Crystal record: Pd2CuIn4 (R-3m)

The starting structure is a calculated one from the Alexandria database (agm002268632).

Our DFT code relaxed the cell in r2SCAN, with our DFT code's soft PAW datasets, plane waves to 500 eV, Gaussian smearing of 0.1 eV. A copy was also relaxed with PBEsol (our DFT code) and the machine-learned potential SevenNet-l3i5.

Computing times, on virtual CPUs of a shared Intel Xeon server
Method | k-points | One run
r2SCAN (our DFT code) | 10×10×10 | 2.7 min on 1 CPU
r2SCAN (VASP) | 10×10×10 | not given
PBEsol (our DFT code) | 10×10×10 | 2.1 min on 1 CPU
r2SCAN+SOC (our DFT code) | 10×10×10 | 4.5 min on 2 CPUs
HSE06 (our DFT code) | 10×10×10 | 86 s on 16 CPUs
HSEsol (our DFT code) | 10×10×10 | 86 s on 16 CPUs
SevenNet-l3i5 | n/a | under 1 s on 1 CPU
One run is the wall time to compute the 7-atom cell from scratch, at fixed geometry with those k-points, plus any analysis of its bands, orbitals and charges, which differs between methods.

The density of states is a broadened average over interpolated bands, and can be 20% or more from the value at the Fermi level itself.

Property | r2SCAN | PBEsol | SevenNet-l3i5
Formation energy (eV/atom) | −0.310 | −0.254 | −0.285
Volume per atom (Å³) | 20.66 | 20.26 | 21.39
Bulk modulus (GPa) | n/a | 88 | 67
Density of states at E_F (states/eV per atom) | 0.40 | 0.42 | n/a
Shear modulus (GPa) | n/a | 15 | 9
Highest phonon at Γ (cm⁻¹) | n/a | 214 | 206

It has no band gap in r2SCAN. It has none in HSE06 or HSEsol either.

At 0 K, PBEsol finds no imaginary vibration at the zone centre.

The crystal is trigonal (R-3m). Its primitive cell in POSCAR format:
Pd2CuIn4
1.0
-2.1347 3.6974 0
2.1347 3.6974 0
2.1347 -1.2325 -9.1624
Cu Pd In
1 2 4
Direct
0 0 0
0.812 0.094 0.718
0.188 0.906 0.282
0.6014 0.1993 0.4021
0.3986 0.8007 0.5979
0.2417 0.3792 0.8625
0.7583 0.6208 0.1375